Relaxed structures: YTa3N6

The amount of P in YTa3N6 was varied, by putting it in place of one N atom (site 1 of 6) in cells of 60, 40 and 20 atoms. In each cell the atoms and the lattice relaxed.

YTa3N6 (P21/m), relaxed in r2SCAN+SOC:
{"group": "P2_1/m", "cell": {"a": 8.529, "b": 3.149, "c": 8.861, "beta": 107.63}, "sites": [["N", "2e", 0.0742, 0.25, 0.4082], ["N", "2e", 0.1391, 0.75, 0.9499], ["N", "2e", 0.2452, 0.25, 0.727], ["N", "2e", 0.3071, 0.25, 0.2332], ["N", "2e", 0.3867, 0.75, 0.5335], ["N", "2e", 0.4721, 0.75, 0.0957], ["Ta", "2e", 0.164, 0.75, 0.5854], ["Ta", "2e", 0.3192, 0.25, 0.9902], ["Ta", "2e", 0.4848, 0.75, 0.3273], ["Y", "2e", 0.0759, 0.75, 0.1959]]}

P substituting for N (site 1 of 6) in YTa3N6 (P21/m), 2.78% P, relaxed in r2SCAN:
60
Lattice="-8.6763 0 -0.0039 2.7298 0 -8.4298 0 -9.5238 0" pbc="T T T"
Ta -3.197 -2.381 -8.423
Ta -0.06 -7.143 -8.329
Ta -0.041 -3.954 -8.289
Ta -0.041 -0.808 -8.289
N 1.406 -8.767 -8.076
N 1.406 -5.519 -8.076
N 1.433 -2.381 -8.069
N -2.057 -7.143 -7.548
N -2.069 -3.972 -7.489
N -2.069 -0.79 -7.489
Y -5.821 -3.975 -6.805
Y -5.821 -0.787 -6.805
Y -6.005 -7.143 -6.665
N -3.997 -8.699 -6.482
N -3.997 -5.587 -6.482
N -3.978 -2.381 -6.473
N 0.185 -7.143 -6.22
N 0.077 -3.968 -6.162
N 0.077 -0.794 -6.162
Ta -2.892 -7.143 -5.719
Ta -2.704 -3.97 -5.559
Ta -2.704 -0.792 -5.559
Ta 0.217 -8.715 -4.981
Ta 0.217 -5.571 -4.981
N -6.401 -2.381 -4.99
N -6.44 -8.731 -4.91
N -6.44 -5.554 -4.91
Ta 0.226 -2.381 -4.944
N -1.908 -8.709 -4.573
N -1.908 -5.577 -4.573
N -1.876 -2.381 -4.591
N -4.073 -3.961 -3.972
N -4.073 -0.801 -3.972
N -4.164 -7.143 -3.89
N 0.409 -7.143 -3.519
Ta -6.118 -3.943 -3.499
Ta -6.118 -0.819 -3.499
N 0.49 -3.93 -3.433
N 0.49 -0.832 -3.433
Ta -6.238 -7.143 -3.253
Ta -3.438 -8.723 -2.779
Ta -3.438 -5.562 -2.779
Ta -3.352 -2.381 -2.648
N -5.608 -8.813 -2.294
N -5.608 -5.472 -2.294
N -5.67 -2.381 -2.341
N -2.131 -7.143 -2.013
N -2.123 -3.915 -2.002
N -2.123 -0.847 -2.002
Y -0.411 -8.801 -1.816
Y -0.411 -5.485 -1.816
Y -0.074 -2.381 -1.638
N -3.772 -8.75 -0.758
N -3.772 -5.536 -0.758
P -7.385 -7.143 -0.701
N -3.856 -2.381 -0.704
N -7.232 -3.907 -0.442
N -7.232 -0.855 -0.442
Ta -5.729 -8.847 -0.058
Ta -5.729 -5.439 -0.058

P substituting for N (site 1 of 6) in YTa3N6 (P21/m), 2.78% P, relaxed in PBEsol:
60
Lattice="-8.5905 0 -0.0051 2.7015 0 -8.3786 0 -9.4886 0" pbc="T T T"
Ta -0.053 -7.116 -8.277
Ta -0.041 -3.937 -8.266
Ta -0.041 -0.807 -8.266
N 1.4 -8.744 -7.983
N 1.4 -5.489 -7.983
N 1.41 -2.372 -7.974
N -2.047 -7.116 -7.526
N -2.053 -3.935 -7.51
N -2.053 -0.81 -7.51
Y -5.728 -3.96 -6.769
Y -5.728 -0.784 -6.769
Y -5.93 -7.116 -6.593
N -3.919 -8.685 -6.438
N -3.919 -5.547 -6.438
N -3.896 -2.372 -6.431
N 0.135 -7.116 -6.17
N -0.098 -3.959 -6.095
N -0.098 -0.785 -6.095
Ta -2.8 -7.116 -5.655
Ta -2.611 -3.951 -5.567
Ta -2.611 -0.793 -5.567
N -6.345 -2.372 -4.981
N -6.368 -8.709 -4.893
Ta 0.192 -8.683 -4.926
N -6.368 -5.524 -4.893
Ta 0.192 -5.549 -4.926
Ta 0.188 -2.372 -4.896
N -1.889 -8.664 -4.476
N -1.889 -5.569 -4.476
N -1.875 -2.372 -4.468
N -4.024 -3.948 -3.982
N -4.024 -0.796 -3.982
N -4.128 -7.116 -3.908
N 0.399 -7.116 -3.476
Ta -6.055 -3.934 -3.499
Ta -6.055 -0.81 -3.499
N 0.469 -3.913 -3.406
N 0.469 -0.831 -3.406
Ta -6.161 -7.116 -3.238
Ta -3.377 -8.695 -2.776
Ta -3.377 -5.538 -2.776
Ta -3.329 -2.372 -2.697
N -5.557 -8.781 -2.276
N -5.557 -5.452 -2.276
N -5.6 -2.372 -2.326
N -2.084 -7.116 -1.996
N -2.084 -3.907 -1.984
N -2.084 -0.837 -1.984
Y -0.376 -8.78 -1.784
Y -0.376 -5.453 -1.784
Y -0.102 -2.372 -1.631
N -3.728 -8.705 -0.763
N -3.728 -5.527 -0.763
P -7.341 -7.116 -0.66
N -3.807 -2.372 -0.73
N -7.197 -3.901 -0.456
N -7.197 -0.843 -0.456
Ta -5.678 -8.803 -0.066
Ta -5.678 -5.429 -0.066
Ta -5.859 -2.372 -0.049

P substituting for N (site 1 of 6) in YTa3N6 (P21/m), 2.78% P, relaxed in r2SCAN+SOC:
60
Lattice="-8.6753 0 -0.0029 2.7304 0 -8.4305 0 -9.5181 0" pbc="T T T"
Ta -3.194 -2.38 -8.422
Ta -0.059 -7.139 -8.329
Ta -0.04 -3.952 -8.287
Ta -0.04 -0.807 -8.287
N 1.406 -8.761 -8.079
N 1.406 -5.516 -8.079
N 1.434 -2.38 -8.073
N -2.055 -7.139 -7.545
N -2.066 -3.97 -7.485
N -2.066 -0.79 -7.485
Y -5.823 -3.972 -6.804
Y -5.823 -0.787 -6.804
Y -6.003 -7.139 -6.665
N -3.999 -8.694 -6.482
N -3.999 -5.584 -6.482
N -3.979 -2.38 -6.472
N 0.19 -7.139 -6.221
N 0.089 -3.965 -6.165
N 0.089 -0.794 -6.165
Ta -2.892 -7.139 -5.718
Ta -2.708 -3.967 -5.559
Ta -2.708 -0.792 -5.559
Ta 0.219 -8.71 -4.982
Ta 0.219 -5.567 -4.982
N -6.399 -2.38 -4.988
N -6.438 -8.726 -4.909
N -6.438 -5.551 -4.909
Ta 0.226 -2.38 -4.945
N -1.906 -8.704 -4.577
N -1.906 -5.573 -4.577
N -1.873 -2.38 -4.597
N -4.072 -3.958 -3.97
N -4.072 -0.801 -3.97
N -4.162 -7.139 -3.889
N 0.409 -7.139 -3.52
Ta -6.117 -3.94 -3.499
Ta -6.117 -0.819 -3.499
N 0.49 -3.928 -3.435
N 0.49 -0.831 -3.435
Ta -6.237 -7.139 -3.254
Ta -3.439 -8.719 -2.777
Ta -3.439 -5.559 -2.777
Ta -3.352 -2.38 -2.644
N -5.608 -8.808 -2.293
N -5.608 -5.469 -2.293
N -5.671 -2.38 -2.339
N -2.132 -7.139 -2.013
N -2.124 -3.913 -2.004
N -2.124 -0.846 -2.004
Y -0.411 -8.795 -1.818
Y -0.411 -5.482 -1.818
Y -0.072 -2.38 -1.637
N -3.773 -8.745 -0.757
N -3.773 -5.532 -0.757
P -7.383 -7.139 -0.7
N -3.857 -2.38 -0.702
N -7.229 -3.904 -0.441
N -7.229 -0.855 -0.441
Ta -5.728 -8.842 -0.056
Ta -5.728 -5.435 -0.056

P substituting for N (site 1 of 6) in YTa3N6 (P21/m), 2.78% P, relaxed in HSE06:
60
Lattice="-8.6421 0 -0.0105 2.7125 0 -8.3948 0 -9.5139 0" pbc="T T T"
Ta -0.072 -7.135 -8.303
Ta -0.05 -3.949 -8.269
Ta -0.05 -0.808 -8.269
N 1.392 -8.769 -8.021
N 1.392 -5.502 -8.021
N 1.412 -2.378 -8.008
N -2.058 -7.135 -7.533
N -2.07 -3.966 -7.491
N -2.07 -0.791 -7.491
Y -5.774 -3.97 -6.789
Y -5.774 -0.787 -6.789
Y -5.993 -7.135 -6.644
N -3.969 -8.692 -6.462
N -3.969 -5.579 -6.462
N -3.934 -2.378 -6.448
N 0.167 -7.135 -6.192
N -0.027 -3.964 -6.112
N -0.027 -0.793 -6.112
Ta -2.883 -7.135 -5.699
Ta -2.651 -3.963 -5.55
Ta -2.651 -0.794 -5.55
Ta 0.208 -8.702 -4.959
Ta 0.208 -5.568 -4.959
N -6.388 -2.378 -4.985
N -6.42 -8.728 -4.901
N -6.42 -5.543 -4.901
Ta 0.214 -2.378 -4.919
N -1.908 -8.691 -4.536
N -1.908 -5.58 -4.536
N -1.882 -2.378 -4.529
N -4.048 -3.96 -3.969
N -4.048 -0.797 -3.969
N -4.154 -7.135 -3.881
N 0.404 -7.135 -3.504
Ta -6.094 -3.941 -3.496
Ta -6.094 -0.816 -3.496
N 0.49 -3.925 -3.412
N 0.49 -0.832 -3.412
Ta -6.215 -7.135 -3.245
Ta -3.417 -8.716 -2.78
Ta -3.417 -5.555 -2.78
Ta -3.344 -2.378 -2.665
N -5.587 -8.805 -2.293
N -5.587 -5.466 -2.293
N -5.627 -2.378 -2.348
N -2.117 -7.135 -1.998
N -2.114 -3.915 -1.988
N -2.114 -0.842 -1.988
Y -0.408 -8.797 -1.798
Y -0.408 -5.474 -1.798
Y -0.086 -2.378 -1.623
N -3.756 -8.736 -0.761
N -3.756 -5.535 -0.761
P -7.365 -7.135 -0.705
N -3.836 -2.378 -0.712
N -7.21 -3.9 -0.451
N -7.21 -0.857 -0.451
Ta -5.706 -8.834 -0.067
Ta -5.706 -5.437 -0.067
Ta -5.896 -2.378 -0.01

P substituting for N (site 1 of 6) in YTa3N6 (P21/m), 4.17% P, relaxed in r2SCAN:
40
Lattice="0 -6.3765 0 8.7581 0 0.0045 -2.755 3.1883 8.4072" pbc="T T T"
Ta 5.918 -0.797 0.119
Ta 6.009 -3.985 0.174
N 7.451 -5.544 0.339
N 7.451 -2.426 0.339
N 3.949 -0.797 0.922
N 3.944 -3.985 1.024
Y 0.144 -3.985 1.654
Y -0.069 -0.797 1.699
N 1.952 -5.626 1.941
N 1.952 -2.345 1.941
N 6.202 -3.985 2.232
N 6.224 -0.797 2.217
Ta 3.058 -0.797 2.709
Ta 3.231 -3.985 2.958
Ta 6.244 -2.401 3.439
Ta 6.244 0.807 3.439
N -0.491 -2.395 3.531
N -0.491 0.8 3.531
N 4.101 -2.392 3.817
N 4.101 0.798 3.817
N 1.825 -3.985 4.484
N 1.853 -0.797 4.486
N 6.422 -3.985 4.904
Ta -0.204 -0.797 4.999
N 6.491 -0.797 4.986
Ta -0.286 -3.985 5.121
Ta 2.524 -2.378 5.686
Ta 2.524 0.784 5.686
N 0.39 -2.357 6.117
N 0.39 0.763 6.117
N 3.818 -0.797 6.373
N 3.824 2.391 6.418
Y 5.579 -2.351 6.593
Y 5.579 0.757 6.593
N 2.192 -2.362 7.702
N 2.192 0.768 7.702
P -1.425 2.391 7.686
N -1.167 -0.797 7.958
Ta 0.208 -2.286 8.391
Ta 0.208 0.692 8.391

P substituting for N (site 1 of 6) in YTa3N6 (P21/m), 4.17% P, relaxed in PBEsol:
40
Lattice="0 -6.3419 0 8.6876 0 0.0001 -2.737 3.1709 8.3534" pbc="T T T"
Ta 5.895 -0.793 0.113
Ta 5.953 -3.964 0.159
N 7.404 -5.525 0.348
N 7.404 -2.403 0.348
N 3.903 -0.793 0.886
N 3.92 -3.964 0.988
Y 0.121 -3.964 1.637
Y -0.047 -0.793 1.728
N 1.941 -5.577 1.926
N 1.941 -2.35 1.926
N 6.13 -3.964 2.209
N 6.145 -0.793 2.2
Ta 3.088 -0.793 2.717
Ta 3.175 -3.964 2.897
Ta 6.179 -2.387 3.435
Ta 6.179 0.802 3.435
N -0.483 -2.389 3.517
N -0.483 0.804 3.517
N 4.049 -2.372 3.824
N 4.049 0.787 3.824
N 1.791 -3.964 4.427
N 1.812 -0.793 4.42
N 6.344 -3.964 4.883
N 6.41 -0.793 4.941
Ta -0.208 -0.793 5
Ta -0.284 -3.964 5.074
Ta 2.523 -2.37 5.625
Ta 2.523 0.785 5.625
N 0.397 -2.354 6.095
N 0.397 0.769 6.095
N 3.794 -0.793 6.321
N 3.81 2.378 6.359
Y 5.555 -2.328 6.564
Y 5.555 0.742 6.564
N 2.183 -2.354 7.641
N 2.183 0.768 7.641
P -1.435 2.378 7.656
N -1.204 -0.793 7.86
Ta 0.204 -2.281 8.322
Ta 0.204 0.695 8.322

P substituting for N (site 1 of 6) in YTa3N6 (P21/m), 4.17% P, relaxed in r2SCAN+SOC:
40
Lattice="0 -6.3721 0 8.7544 0 0.004 -2.7543 3.1861 8.4071" pbc="T T T"
Ta 5.916 -0.797 0.12
Ta 6.005 -3.983 0.174
N 7.445 -5.542 0.338
N 7.445 -2.423 0.338
N 3.947 -0.797 0.922
N 3.944 -3.983 1.024
Y 0.143 -3.983 1.655
Y -0.069 -0.797 1.699
N 1.953 -5.621 1.943
N 1.953 -2.344 1.943
N 6.201 -3.983 2.232
N 6.221 -0.797 2.217
Ta 3.057 -0.797 2.71
Ta 3.229 -3.983 2.956
Ta 6.24 -2.399 3.439
Ta 6.24 0.806 3.439
N -0.49 -2.393 3.53
N -0.49 0.8 3.53
N 4.101 -2.391 3.815
N 4.101 0.798 3.815
N 1.825 -3.983 4.484
N 1.853 -0.797 4.485
N 6.42 -3.983 4.904
Ta -0.203 -0.797 4.995
N 6.489 -0.797 4.984
Ta -0.285 -3.983 5.119
Ta 2.522 -2.376 5.686
Ta 2.522 0.783 5.686
N 0.388 -2.355 6.117
N 0.388 0.762 6.117
N 3.816 -0.797 6.371
N 3.821 2.39 6.417
Y 5.577 -2.349 6.592
Y 5.577 0.756 6.592
N 2.19 -2.36 7.701
N 2.19 0.767 7.701
P -1.426 2.39 7.689
N -1.168 -0.797 7.961
Ta 0.207 -2.285 8.391
Ta 0.207 0.692 8.391

P substituting for N (site 1 of 6) in YTa3N6 (P21/m), 4.17% P, relaxed in HSE06:
40
Lattice="0 -6.3656 0 8.7353 0 0.0101 -2.7425 3.1828 8.3713" pbc="T T T"
Ta 5.905 -0.796 0.119
Ta 5.988 -3.978 0.17
N 7.432 -5.537 0.348
N 7.432 -2.42 0.348
N 3.937 -0.796 0.912
N 3.939 -3.978 1.013
Y 0.148 -3.978 1.639
Y -0.069 -0.796 1.692
N 1.953 -5.614 1.934
N 1.953 -2.343 1.934
N 6.173 -3.978 2.23
N 6.201 -0.796 2.215
Ta 3.056 -0.796 2.698
Ta 3.226 -3.978 2.943
Ta 6.235 -2.398 3.428
Ta 6.235 0.807 3.428
N -0.488 -2.39 3.521
N -0.488 0.799 3.521
N 4.085 -2.387 3.811
N 4.085 0.796 3.811
N 1.824 -3.978 4.468
N 1.847 -0.796 4.47
N 6.406 -3.978 4.888
Ta -0.203 -0.796 4.991
N 6.477 -0.796 4.972
Ta -0.285 -3.978 5.102
Ta 2.523 -2.374 5.658
Ta 2.523 0.782 5.658
N 0.399 -2.356 6.096
N 0.399 0.765 6.096
N 3.814 -0.796 6.351
N 3.82 2.387 6.395
Y 5.563 -2.347 6.574
Y 5.563 0.756 6.574
P -1.42 2.387 7.646
N 2.194 -2.359 7.672
N 2.194 0.768 7.672
N -1.152 -0.796 7.919
Ta 0.215 -2.282 8.354
Ta 0.215 0.691 8.354

P substituting for N (site 1 of 6) in YTa3N6 (P21/m), 8.33% P, relaxed in r2SCAN:
20
Lattice="-0.0053 -3.1855 -0.0085 -8.9336 -0.0147 0.0171 2.8318 -0.0179 -8.4153" pbc="T T T"
Ta -2.895 -2.421 -8.387
Ta 0.039 -0.835 -8.221
N 1.511 -2.422 -8.09
N -2.061 -0.836 -7.4
Y -6.12 -0.862 -6.649
N -4.133 -2.471 -6.494
N 0.307 -0.817 -6.217
Ta -3.002 -0.624 -5.513
Ta 0.248 -2.393 -4.953
N -6.659 -2.428 -4.777
N -1.932 -2.409 -4.63
N -4.302 -0.798 -3.939
N 0.407 -0.826 -3.513
Ta -6.431 -0.808 -3.251
Ta -3.585 -2.393 -2.709
N -5.624 -2.407 -2.232
N -2.289 -0.809 -2.053
Y -0.567 -2.411 -1.902
P -7.526 -0.804 -0.752
N -3.807 -2.406 -0.666

P substituting for N (site 1 of 6) in YTa3N6 (P21/m), 8.33% P, relaxed in PBEsol:
20
Lattice="-0.0032 -3.1577 -0.0065 -8.883 -0.0091 0.0086 2.8078 -0.0143 -8.3763" pbc="T T T"
Ta -2.871 -2.393 -8.346
Ta 0.044 -0.818 -8.185
N 1.512 -2.393 -8.051
N -2.029 -0.822 -7.361
Y -6.091 -0.834 -6.613
N -4.111 -2.426 -6.481
N 0.31 -0.803 -6.191
Ta -2.997 -0.662 -5.488
Ta 0.233 -2.387 -4.915
N -6.619 -2.391 -4.758
N -1.941 -2.378 -4.587
N -4.32 -0.788 -3.959
N 0.379 -0.802 -3.485
Ta -6.4 -0.799 -3.245
Ta -3.556 -2.368 -2.721
N -5.591 -2.382 -2.202
N -2.277 -0.797 -2.068
Y -0.567 -2.377 -1.898
P -7.496 -0.802 -0.754
N -3.772 -2.382 -0.679

P substituting for N (site 1 of 6) in YTa3N6 (P21/m), 8.33% P, relaxed in r2SCAN+SOC:
20
Lattice="-0.0054 -3.185 -0.0084 -8.932 -0.0153 0.0183 2.8325 -0.0174 -8.4129" pbc="T T T"
Ta -2.894 -2.42 -8.386
Ta 0.039 -0.836 -8.218
N 1.51 -2.422 -8.087
N -2.061 -0.835 -7.397
Y -6.117 -0.862 -6.645
N -4.131 -2.469 -6.49
N 0.307 -0.816 -6.214
Ta -3.001 -0.623 -5.513
Ta 0.247 -2.388 -4.952
N -6.658 -2.429 -4.775
N -1.928 -2.409 -4.629
N -4.298 -0.798 -3.936
N 0.409 -0.829 -3.513
Ta -6.43 -0.808 -3.248
Ta -3.585 -2.392 -2.708
N -5.623 -2.407 -2.231
N -2.288 -0.809 -2.052
Y -0.566 -2.414 -1.9
P -7.524 -0.802 -0.751
N -3.807 -2.406 -0.665

P substituting for N (site 1 of 6) in YTa3N6 (P21/m), 8.33% P, relaxed in HSE06:
20
Lattice="-0.0039 -3.1941 -0.0051 -8.8969 -0.011 0.0155 2.8188 -0.0103 -8.3677" pbc="T T T"
Ta -2.899 -2.421 -8.36
Ta 0.023 -0.826 -8.185
N 1.5 -2.423 -8.027
N -2.057 -0.825 -7.371
Y -6.103 -0.855 -6.618
N -4.118 -2.47 -6.45
N 0.289 -0.812 -6.176
Ta -2.984 -0.609 -5.506
Ta 0.246 -2.333 -4.921
N -6.633 -2.431 -4.753
N -1.93 -2.417 -4.587
N -4.269 -0.799 -3.903
N 0.412 -0.848 -3.49
Ta -6.402 -0.814 -3.222
Ta -3.56 -2.395 -2.707
N -5.599 -2.414 -2.228
N -2.264 -0.814 -2.026
Y -0.553 -2.429 -1.859
P -7.489 -0.799 -0.753
N -3.793 -2.411 -0.667
